Relaxed structures: CoIn2

Films of CoIn2 with (100) faces were cut to different thicknesses. Each has the bulk's composition, and bare surfaces. The in-plane lattice was held at the bulk's, and all atoms relaxed.

The (100) surface of CoIn2 (Fddd), 3.9 Å film, spin-polarized, relaxed in r2SCAN:
18
Lattice="10.0294 -0.026 0 -4.4469 8.3581 0 0 0 15.5772" pbc="T T F"
In 6.778 3.103 6.091
In -1.195 5.229 6.091
In -0.676 1.333 6.399
In 6.259 6.999 6.399
Co 1.917 0.925 6.995
Co 3.666 7.407 6.995
Co 7.067 1.079 7.789
In 4.317 1.298 7.789
In 1.267 3.355 7.789
In 4.316 4.977 7.789
In 1.265 7.034 7.789
Co -1.485 7.253 7.789
Co 5.968 3.08 8.582
Co -0.385 5.252 8.582
In -1.496 2.873 9.178
In 7.078 5.459 9.178
In 1.445 0.266 9.486
In 4.138 8.066 9.486

The (100) surface of CoIn2 (Fddd), 3.9 Å film, spin-polarized, relaxed in PBEsol:
18
Lattice="9.9569 0 0 -4.3933 8.2575 0 0 0 15.5772" pbc="T T F"
In 6.815 3.023 5.973
In -1.252 5.234 5.973
In -0.649 1.314 6.458
In 6.213 6.944 6.458
Co 1.811 0.906 7.249
Co 3.753 7.351 7.249
Co 6.981 1.066 7.789
In 4.248 1.372 7.789
In 1.348 3.366 7.789
In 4.215 4.891 7.789
In 1.315 6.885 7.789
Co -1.418 7.192 7.789
Co 5.997 3.134 8.328
Co -0.433 5.124 8.328
In -1.47 2.856 9.119
In 7.034 5.401 9.119
In 1.445 0.166 9.604
In 4.119 8.092 9.604

The (100) surface of CoIn2 (Fddd), 5.2 Å film, spin-polarized, relaxed in r2SCAN:
24
Lattice="10.0294 -0.026 0 -4.4469 8.3581 0 0 0 16.8657" pbc="T T F"
In 6.843 3.075 6.479
In -1.261 5.257 6.479
In 9.326 1.288 6.607
In -3.744 7.045 6.607
Co 1.908 1.019 7.019
Co 3.674 7.314 7.019
In 1.367 3.62 7.262
In 4.216 4.712 7.262
In 4.41 1.35 7.533
In 1.172 6.982 7.533
Co 7.076 0.907 7.935
Co -1.494 7.425 7.935
Co 5.744 3.233 8.931
Co -0.162 5.099 8.931
In 8.41 2.79 9.333
In -2.828 5.542 9.333
In 1.424 0.546 9.603
In 4.158 7.786 9.603
Co 0.883 3.147 9.847
Co 4.699 5.185 9.847
In 3.495 2.852 10.259
In 2.088 5.48 10.259
In 5.977 1.065 10.386
In -0.395 7.267 10.386

The (100) surface of CoIn2 (Fddd), 5.2 Å film, spin-polarized, relaxed in PBEsol:
24
Lattice="9.9569 0 0 -4.3933 8.2575 0 0 0 16.8657" pbc="T T F"
In 6.843 3.028 6.529
In -1.28 5.229 6.529
In 9.28 1.267 6.791
In -3.717 6.991 6.791
In 1.331 3.606 7.079
In 4.233 4.652 7.079
Co 1.851 1.082 7.3
Co 3.712 7.176 7.3
In 4.378 1.356 7.485
In 1.185 6.902 7.485
Co 7.017 0.872 7.974
Co -1.454 7.386 7.974
Co 5.722 3.257 8.891
Co -0.158 5 8.891
In 8.36 2.773 9.381
In -2.797 5.484 9.381
Co 0.93 3.047 9.566
Co 4.633 5.21 9.566
In 1.451 0.523 9.786
In 4.113 7.735 9.786
In 3.458 2.862 10.075
In 2.105 5.395 10.075
In 5.895 1.1 10.337
In -0.332 7.157 10.337

The (100) surface of CoIn2 (Fddd), 6.4 Å film, spin-polarized, relaxed in r2SCAN:
30
Lattice="10.0294 -0.026 0 -4.4469 8.3581 0 0 0 18.1543" pbc="T T F"
In -0.696 1.456 6.294
In 6.279 6.876 6.294
In 6.628 3.216 6.408
In -1.045 5.116 6.408
Co 1.952 0.794 6.626
Co 3.631 7.538 6.626
In 1.457 3.449 7.483
In 4.126 4.883 7.483
In 4.332 1.34 7.643
In 1.25 6.992 7.643
Co 7.029 1.036 7.864
Co -1.446 7.296 7.864
In 1.33 0.708 9.077
In -1.516 2.85 9.077
Co 5.796 3.084 9.077
Co -0.214 5.248 9.077
In -2.931 5.508 9.077
In 4.253 7.625 9.077
Co 0.796 3.082 10.291
Co 4.787 5.25 10.291
In 3.532 2.844 10.511
In 2.051 5.488 10.511
In 6.355 0.693 10.671
In -0.773 7.639 10.671
Co 1.749 1.175 11.529
Co 3.833 7.158 11.529
In 6.371 3.7 11.746
In -0.788 4.632 11.746
In 9.211 1.365 11.86
In -3.628 6.967 11.86

The (100) surface of CoIn2 (Fddd), 6.4 Å film, spin-polarized, relaxed in PBEsol:
30
Lattice="9.9569 0 0 -4.3933 8.2575 0 0 0 18.1543" pbc="T T F"
In -0.693 1.326 6.346
In 6.256 6.931 6.346
In 6.697 3.14 6.531
In -1.134 5.118 6.531
Co 1.934 1.001 6.698
Co 3.629 7.256 6.698
In 4.363 1.359 7.668
In 1.358 3.472 7.697
In 4.206 4.786 7.697
In 1.201 6.899 7.668
Co 7.043 0.897 7.763
Co -1.48 7.36 7.763
In 1.345 0.715 9.077
In -1.472 2.766 9.077
Co 5.782 3.076 9.077
Co -0.219 5.181 9.077
In -2.922 5.492 9.077
In 4.219 7.542 9.077
Co 0.884 2.918 10.391
Co 4.68 5.34 10.391
In 6.319 0.814 10.457
In 3.565 2.859 10.486
In 1.999 5.399 10.486
In -0.755 7.443 10.457
Co 1.911 1.045 11.456
Co 3.652 7.213 11.456
In 6.346 3.8 11.623
In -0.782 4.458 11.623
In 9.244 1.316 11.808
In -3.68 6.942 11.808

The (100) surface of CoIn2 (Fddd), 7.7 Å film, spin-polarized, relaxed in r2SCAN (doubtful: the cells may differ in a second way, such as a distortion that only some of them made, so their differences needn't come from the stated change):
36
Lattice="10.0294 -0.026 0 -4.4469 8.3581 0 0 0 19.4429" pbc="T T F"
In -0.679 1.327 6.364
In 6.261 7.005 6.364
In 6.772 3.135 6.468
In -1.189 5.197 6.468
Co 1.956 1.015 6.737
Co 3.626 7.317 6.737
In 4.417 1.384 7.543
In 1.363 3.514 7.53
In 4.22 4.818 7.53
In 1.166 6.948 7.543
Co 7.116 0.867 7.702
Co -1.533 7.465 7.702
In 8.467 2.784 9.105
Co 5.727 3.246 9.115
Co -0.145 5.086 9.115
In -2.884 5.548 9.105
In 1.315 0.825 9.24
In 4.267 7.507 9.24
In 6.33 0.812 10.203
In -0.747 7.52 10.203
In 3.452 2.797 10.338
Co 0.713 3.259 10.328
Co 4.87 5.073 10.328
In 2.13 5.536 10.338
Co 2.101 0.88 11.74
Co 3.482 7.452 11.74
In -0.598 1.397 11.9
In 6.377 3.501 11.913
In -0.795 4.831 11.913
In 6.18 6.935 11.9
Co 6.971 1.002 12.706
Co -1.389 7.33 12.706
In 1.757 3.148 12.975
In 3.825 5.184 12.975
In 4.336 1.314 13.078
In 1.246 7.018 13.078

The (100) surface of CoIn2 (Fddd), 7.7 Å film, spin-polarized, relaxed in PBEsol:
36
Lattice="9.9569 0 0 -4.3933 8.2575 0 0 0 19.4429" pbc="T T F"
In -0.677 1.306 6.428
In 6.241 6.952 6.428
In 6.731 3.122 6.544
In -1.167 5.136 6.544
Co 1.913 1.026 6.816
Co 3.651 7.232 6.816
In 4.384 1.377 7.544
In 1.179 6.88 7.544
In 1.334 3.474 7.644
In 4.23 4.784 7.644
Co 7.073 0.868 7.748
Co -1.509 7.39 7.748
Co 5.773 3.12 9.064
Co -0.209 5.138 9.064
In 1.306 0.803 9.246
In 8.467 2.79 9.156
In -2.904 5.467 9.156
In 4.258 7.455 9.246
In 6.284 0.803 10.196
In -0.721 7.455 10.196
In 3.489 2.79 10.287
In 2.075 5.467 10.287
Co 0.794 3.12 10.379
Co 4.769 5.138 10.379
Co 2.094 0.868 11.695
Co 3.469 7.39 11.695
In 6.312 3.474 11.798
In -0.749 4.784 11.798
In -0.594 1.377 11.899
In 6.158 6.88 11.899
Co 6.891 1.026 12.627
Co -1.328 7.232 12.627
In 1.752 3.122 12.899
In 3.811 5.136 12.899
In 4.301 1.306 13.015
In 1.262 6.952 13.015
